Crystal record: Pt3Al3BC (Amm2)

This crystal was modelled from Pt3Ga3BC (Amm2; itself made from Pt3B by substitution) by replacing Ga by Al.

We optimised the atoms and lattice with plane-wave PBE in VASP, keeping the symmetry. For comparison we relaxed it with the machine-learned potential PET-OMat-S.

Computing times, on virtual CPUs of a shared server
Method | k-points | One run
PBE (VASP) | 12×6×6 | 2.2 min on 1 CPU
PET-OMat-S | n/a | under 1 s on 1 CPU
One run is the wall time to compute the 8-atom cell from scratch, at fixed geometry with those k-points, plus any analysis of its bands, orbitals and charges, which differs between methods.

A machine-learned potential finds that this structure, once disturbed, distorts and gains at least 283 meV per atom. The density of states is a broadened average over interpolated bands, and can be 20% or more from the value at the Fermi level itself. The formation energy's elemental references include diamond-cubic C.

data_Pt3Al3BC
_symmetry_space_group_name_H-M 'Amm2'
_symmetry_Int_Tables_number 38
_cell_length_a 2.8
_cell_length_b 7.039
_cell_length_c 12.127
_cell_angle_alpha 90
_cell_angle_beta 90
_cell_angle_gamma 90
loop_
_atom_site_label
_atom_site_fract_x
_atom_site_fract_y
_atom_site_fract_z
B1 0.5 0 0.3318
C1 0 0 0.6577
Al1 0 0.2193 0.4145
Al2 0.5 0 0.7874
Pt1 0 0 0.2069
Pt2 0.5 0.2928 0.0937

Method | Formation energy (eV/atom) | Volume per atom (Å³) | Density of states at E_F (states/eV per atom)
PBE | 0.178 | 14.94 | 0.37
PET-OMat-S | 0.179 | 15.01 | n/a

It has no band gap in PBE.

At 0 K, PET-OMat-S finds it unstable against strain. In PBE it is unstable against its elements.